Tetragonal Cs2LiGaI6 from first principles

This crystal was built from Cs2CuAlBr6 (P4/mmm; itself made from CsPbBr3 by substitution) by replacing Br by I, then replacing Cu by Li, then replacing Al by Ga.

We optimised the atoms and lattice with plane-wave PBE in GPAW, keeping the symmetry. For comparison we relaxed it with the machine-learned potential MACE-MPA-0.

Computing times, on virtual CPUs of a shared server
Method | k-points | One run
PBE (GPAW) | 6×6×3 | 3 min on 2 CPUs
MACE-MPA-0 | n/a | under 1 s on 1 CPU
One run is the wall time to compute the 10-atom cell from scratch, at fixed geometry with those k-points, plus any analysis of its bands, orbitals and charges, which differs between methods.

A machine-learned potential finds that this structure, once disturbed, distorts and gains at least 111 meV per atom. The density of states is a broadened average over interpolated bands, and can be 20% or more from the value at the Fermi level itself. The formation energy's elemental references include the I2 molecule.

The crystal is tetragonal (P4/mmm). Its primitive cell in POSCAR format:
Cs2LiGaI6
1.0
5.8952 0 0
0 5.8952 0
0 0 12.0833
Ga Li I Cs
1 1 6 2
Direct
0.5 0.5 0.5
0.5 0.5 0
0.5 0 0
0 0.5 0
0.5 0.5 0.7246
0.5 0 0.5
0 0.5 0.5
0.5 0.5 0.2754
0 0 0.7688
0 0 0.2312

Property | PBE | MACE-MPA-0
Formation energy (eV/atom) | −1.111 | −1.124
Volume per atom (Å³) | 41.99 | 43.85
Bulk modulus (GPa) | n/a | 7
Density of states at E_F (states/eV per atom) | 0.26 | n/a

It has no band gap in PBE, and the states at the Fermi level are mainly I p.

At 0 K, MACE-MPA-0 finds it unstable, with imaginary vibration at the zone centre (down to 96i cm⁻¹).